Relaxed structures: KRbCd2O3

Hydrostatic pressure was applied to KRbCd2O3. The atoms and the lattice relaxed at each pressure.

KRbCd2O3 (R-3m), at 1 GPa, relaxed in PBE (VASP):
{"group": "R-3m", "cell": {"a": 6.767, "c": 14.329}, "sites": [["Cd", "6c", 0, 0, 0.2178], ["K", "3b", 0, 0, 0.5], ["O", "9d", 0, 0.5, 0.5], ["Rb", "3a", 0, 0, 0]]}

KRbCd2O3 (R-3m), at 2 GPa, relaxed in PBE (VASP):
{"group": "R-3m", "cell": {"a": 6.662, "c": 13.817}, "sites": [["Cd", "6c", 0, 0, 0.2246], ["K", "3b", 0, 0, 0.5], ["O", "9d", 0, 0.5, 0.5], ["Rb", "3a", 0, 0, 0]]}

KRbCd2O3 (R-3m), at 3 GPa, relaxed in PBE (VASP):
{"group": "R-3m", "cell": {"a": 6.573, "c": 13.468}, "sites": [["Cd", "6c", 0, 0, 0.2299], ["K", "3b", 0, 0, 0.5], ["O", "9d", 0, 0.5, 0.5], ["Rb", "3a", 0, 0, 0]]}
